Relaxed structures: ScAl3O6

In ScAl3O6, a fraction x of the Al atoms was replaced by In. Every composition used one cell of 10 atoms with 3 of these sites, and the atoms and the lattice relaxed.

ScAl3O6 (Cm), relaxed in SCAN (VASP):
{"group": "Cm", "cell": {"a": 10.797, "b": 2.924, "c": 6.329, "beta": 105.94}, "sites": [["Al", "2a", 0.1251, 0, 0.8189], ["Al", "2a", 0.1559, 0.5, 0.3475], ["Al", "2a", 0.3465, 0, 0.6709], ["O", "2a", 0.023, 0.5, 0.7829], ["O", "2a", 0.1572, 0, 0.537], ["O", "2a", 0.1994, 0, 0.1338], ["O", "2a", 0.2962, 0.5, 0.8431], ["O", "2a", 0.337, 0.5, 0.4789], ["O", "2a", 0.4912, 0, 0.2123], ["Sc", "2a", 0.3685, 0.5, 0.1746]]}

ScAl3O6 (Cm), relaxed in LDA (CP2K):
{"group": "Cm", "cell": {"a": 10.665, "b": 2.895, "c": 6.288, "beta": 105.72}, "sites": [["Al", "2a", 0.1271, 0, 0.8206], ["Al", "2a", 0.1563, 0.5, 0.3459], ["Al", "2a", 0.3463, 0, 0.6691], ["O", "2a", 0.0227, 0.5, 0.7863], ["O", "2a", 0.157, 0, 0.5356], ["O", "2a", 0.2008, 0, 0.1373], ["O", "2a", 0.2922, 0.5, 0.8437], ["O", "2a", 0.3388, 0.5, 0.4786], ["O", "2a", 0.4904, 0, 0.2094], ["Sc", "2a", 0.3684, 0.5, 0.1734]]}

ScAl2InO6 (Cm), relaxed in r2SCAN (VASP):
{"group": "Cm", "cell": {"a": 11.798, "b": 3.061, "c": 6.423, "beta": 107.19}, "sites": [["Al", "2a", 0.1488, 0.5, 0.3147], ["Al", "2a", 0.3987, 0.5, 0.1942], ["In", "2a", 0.3513, 0, 0.6592], ["O", "2a", 0.0285, 0.5, 0.7698], ["O", "2a", 0.1559, 0, 0.1482], ["O", "2a", 0.1652, 0, 0.5272], ["O", "2a", 0.3047, 0.5, 0.9083], ["O", "2a", 0.3273, 0.5, 0.4087], ["O", "2a", 0.4795, 0, 0.2342], ["Sc", "2a", 0.1401, 0, 0.8356]]}

ScAl2InO6 (Cm), relaxed in PBEsol (VASP):
{"group": "Cm", "cell": {"a": 11.757, "b": 3.063, "c": 6.425, "beta": 107.07}, "sites": [["Al", "2a", 0.1495, 0.5, 0.3151], ["Al", "2a", 0.3975, 0.5, 0.1927], ["In", "2a", 0.351, 0, 0.6607], ["O", "2a", 0.0288, 0.5, 0.7726], ["O", "2a", 0.159, 0, 0.1482], ["O", "2a", 0.1639, 0, 0.5267], ["O", "2a", 0.3033, 0.5, 0.9058], ["O", "2a", 0.3281, 0.5, 0.4116], ["O", "2a", 0.4795, 0, 0.2316], ["Sc", "2a", 0.1393, 0, 0.835]]}

ScAl2InO6 (Cm), relaxed in SCAN (VASP):
{"group": "Cm", "cell": {"a": 11.76, "b": 3.059, "c": 6.422, "beta": 107.19}, "sites": [["Al", "2a", 0.1485, 0.5, 0.3149], ["Al", "2a", 0.3985, 0.5, 0.1934], ["In", "2a", 0.3519, 0, 0.6569], ["O", "2a", 0.0289, 0.5, 0.7703], ["O", "2a", 0.1551, 0, 0.1488], ["O", "2a", 0.1654, 0, 0.5278], ["O", "2a", 0.304, 0.5, 0.9086], ["O", "2a", 0.327, 0.5, 0.4077], ["O", "2a", 0.4792, 0, 0.2346], ["Sc", "2a", 0.1415, 0, 0.8369]]}

ScAl2InO6 (Cm), relaxed in LDA (CP2K):
{"group": "Cm", "cell": {"a": 11.668, "b": 3.033, "c": 6.367, "beta": 107.07}, "sites": [["Al", "2a", 0.1494, 0.5, 0.3153], ["Al", "2a", 0.3973, 0.5, 0.1927], ["In", "2a", 0.3517, 0, 0.6616], ["O", "2a", 0.03, 0.5, 0.7726], ["O", "2a", 0.1583, 0, 0.1479], ["O", "2a", 0.1638, 0, 0.5265], ["O", "2a", 0.3024, 0.5, 0.9062], ["O", "2a", 0.3274, 0.5, 0.4107], ["O", "2a", 0.479, 0, 0.2311], ["Sc", "2a", 0.1406, 0, 0.8356]]}

ScAlIn2O6 (Cm), unstable to distortion according to a learned potential, relaxed in r2SCAN (VASP):
{"group": "Cm", "cell": {"a": 11.543, "b": 3.154, "c": 6.773, "beta": 105.46}, "sites": [["Al", "2a", 0.3465, 0, 0.6593], ["In", "2a", 0.1258, 0, 0.823], ["In", "2a", 0.1523, 0.5, 0.3352], ["O", "2a", 0.0057, 0.5, 0.785], ["O", "2a", 0.1737, 0, 0.5472], ["O", "2a", 0.212, 0, 0.1435], ["O", "2a", 0.299, 0.5, 0.8482], ["O", "2a", 0.3484, 0.5, 0.4859], ["O", "2a", 0.4722, 0, 0.2057], ["Sc", "2a", 0.3644, 0.5, 0.1671]]}

ScAlIn2O6 (Cm), unstable to distortion according to a learned potential, relaxed in PBEsol (VASP):
{"group": "Cm", "cell": {"a": 11.572, "b": 3.151, "c": 6.74, "beta": 105.61}, "sites": [["Al", "2a", 0.3457, 0, 0.6617], ["In", "2a", 0.1249, 0, 0.8224], ["In", "2a", 0.1523, 0.5, 0.3328], ["O", "2a", 0.0057, 0.5, 0.7871], ["O", "2a", 0.173, 0, 0.5464], ["O", "2a", 0.213, 0, 0.1426], ["O", "2a", 0.3004, 0.5, 0.8481], ["O", "2a", 0.3482, 0.5, 0.4844], ["O", "2a", 0.4717, 0, 0.206], ["Sc", "2a", 0.3651, 0.5, 0.1685]]}

ScAlIn2O6 (Cm), unstable to distortion according to a learned potential, relaxed in SCAN (VASP):
{"group": "Cm", "cell": {"a": 11.526, "b": 3.15, "c": 6.744, "beta": 105.19}, "sites": [["Al", "2a", 0.346, 0, 0.6602], ["In", "2a", 0.1246, 0, 0.824], ["In", "2a", 0.1525, 0.5, 0.3369], ["O", "2a", 0.0051, 0.5, 0.7841], ["O", "2a", 0.1735, 0, 0.5486], ["O", "2a", 0.2123, 0, 0.1431], ["O", "2a", 0.3001, 0.5, 0.8473], ["O", "2a", 0.348, 0.5, 0.4847], ["O", "2a", 0.473, 0, 0.205], ["Sc", "2a", 0.3649, 0.5, 0.1662]]}

ScAlIn2O6 (Cm), unstable to distortion according to a learned potential, relaxed in LDA (CP2K):
{"group": "Cm", "cell": {"a": 11.5, "b": 3.128, "c": 6.673, "beta": 105.61}, "sites": [["Al", "2a", 0.3455, 0, 0.6627], ["In", "2a", 0.1243, 0, 0.8223], ["In", "2a", 0.152, 0.5, 0.3312], ["O", "2a", 0.0051, 0.5, 0.7887], ["O", "2a", 0.1737, 0, 0.5464], ["O", "2a", 0.2144, 0, 0.1425], ["O", "2a", 0.3008, 0.5, 0.8482], ["O", "2a", 0.3483, 0.5, 0.484], ["O", "2a", 0.4711, 0, 0.2051], ["Sc", "2a", 0.3649, 0.5, 0.1689]]}

ScIn3O6 (Cm), relaxed in PBEsol (VASP):
{"group": "Cm", "cell": {"a": 12.012, "b": 3.258, "c": 6.866, "beta": 106.69}, "sites": [["In", "2a", 0.1489, 0.5, 0.3285], ["In", "2a", 0.353, 0, 0.6815], ["In", "2a", 0.3641, 0.5, 0.1771], ["O", "2a", 0.0337, 0.5, 0.7969], ["O", "2a", 0.1571, 0, 0.5358], ["O", "2a", 0.2074, 0, 0.1407], ["O", "2a", 0.2875, 0.5, 0.8546], ["O", "2a", 0.3424, 0.5, 0.4735], ["O", "2a", 0.4723, 0, 0.1891], ["Sc", "2a", 0.1336, 0, 0.8223]]}

ScIn3O6 (Cm), relaxed in SCAN (VASP):
{"group": "Cm", "cell": {"a": 12.045, "b": 3.259, "c": 6.854, "beta": 106.89}, "sites": [["In", "2a", 0.1488, 0.5, 0.326], ["In", "2a", 0.3529, 0, 0.6814], ["In", "2a", 0.3651, 0.5, 0.179], ["O", "2a", 0.0328, 0.5, 0.7964], ["O", "2a", 0.1576, 0, 0.5339], ["O", "2a", 0.2067, 0, 0.1408], ["O", "2a", 0.2881, 0.5, 0.8558], ["O", "2a", 0.342, 0.5, 0.4735], ["O", "2a", 0.4721, 0, 0.1921], ["Sc", "2a", 0.1338, 0, 0.8212]]}

ScIn3O6 (Cm), relaxed in LDA (CP2K):
{"group": "Cm", "cell": {"a": 11.959, "b": 3.237, "c": 6.798, "beta": 107.07}, "sites": [["In", "2a", 0.1485, 0.5, 0.3265], ["In", "2a", 0.3537, 0, 0.6858], ["In", "2a", 0.3641, 0.5, 0.1791], ["O", "2a", 0.035, 0.5, 0.7979], ["O", "2a", 0.1567, 0, 0.5348], ["O", "2a", 0.2079, 0, 0.1406], ["O", "2a", 0.2857, 0.5, 0.8546], ["O", "2a", 0.3426, 0.5, 0.4761], ["O", "2a", 0.4715, 0, 0.1831], ["Sc", "2a", 0.1341, 0, 0.8214]]}
